CaPd2SiAs (I4mm)

The starting structure is a calculated one from the Open Quantum Materials Database.

Method
Our DFT code relaxed the cell in r2SCAN, with our DFT code's soft PAW datasets, plane waves to 500 eV, Gaussian smearing of 0.1 eV. A copy was also relaxed with the hybrid HSE06 (our DFT code).

Computing times, on virtual CPUs of a shared AMD EPYC server
Method | k-points | One run
r2SCAN (our DFT code) | 9×9×9 | 57 s on 1 CPU
r2SCAN+rVV10 (VASP) | 9×9×9 | not given
TM (VASP) | 9×9×9 | not given
HSE06 (our DFT code) | 7×7×7 | 56 s on 4 CPUs
PBEsol+DMFT (w2dynamics) | 12×12×12 | not given
One run is the wall time to compute the 5-atom cell from scratch, at fixed geometry with those k-points, plus any analysis of its bands, orbitals and charges, which differs between methods. DMFT's k-points and times are for primitive cells, which can have fewer atoms, and one run covers its bands and all the iterations of its loop.

The plasma energy is the unscreened one, from the bands' slopes on the Fermi surface, which was sampled on a fine grid of its own, and not on the k-mesh. It is not the plasmon's energy, which is shifted by transitions between bands. Among metals that have been measured, Drude fits to optical data mostly come within 10% of such values for simple and noble metals. They are up to about 40% lower for transition metals and their compounds, and lower still for strongly correlated ones. The mean over directions is a root mean square. The resistivity is only the part that phonons cause in a perfect, ordered crystal, by the Boltzmann equation with harmonic phonons and no thermal expansion. In tests, half of 74 compounds measured 1.1 to 2 times r2SCAN's value, or 1.2 to 2.1 times PBEsol's, in part from their defects. A quarter measured more, carbides often several times as much, and a few about a third less than was computed. The mean over directions is the inverse of the mean conductivity, and is near a polycrystal's value. HSE06 tends to make a metal's bands too wide and its moments too large, so a GGA is often nearer to measurement.

Structure
The crystal is tetragonal (I4mm). Its primitive cell in JSON:
{"lattice_angstrom": [[-4.1912, 0.0, 0.0], [0.0, 4.1912, 0.0], [2.0956, -2.0956, -5.1088]], "species": ["Si", "Ca", "As", "Pd", "Pd"], "fractional": [[0.375, 0.375, 0.75], [0.0006, 0.0006, 0.0012], [0.6058, 0.6058, 0.2115], [0.7571, 0.2571, 0.5141], [0.2571, 0.7571, 0.5141]]}

Stability
At 0 K, r2SCAN finds no imaginary vibration in a supercell of 320 atoms.

Properties
Property | Method and value
Formation energy (eV/atom) | r2SCAN gives −0.859, HSE06 gives −0.915
Volume per atom (Å³) | r2SCAN gives 17.95, HSE06 gives 17.94
Resistivity from phonons at 300 K (mean over directions), in μΩ cm | r2SCAN gives 29.7
Drude plasma energy (mean over directions), in eV | r2SCAN gives 4.42

It has no band gap in r2SCAN. It has none in HSE06 either. Dynamical mean-field theory (PBEsol+DMFT in w2dynamics; U = 5.1 eV and J = 0.7 eV on Pd d; a static U of 2 eV on As p) describes the paramagnet at 600 K. Such results depend on U and J, and some true Mott insulators stay metals. The paramagnet is a Fermi liquid. It has a mass enhancement of 1.0 and no large unscreened d moment.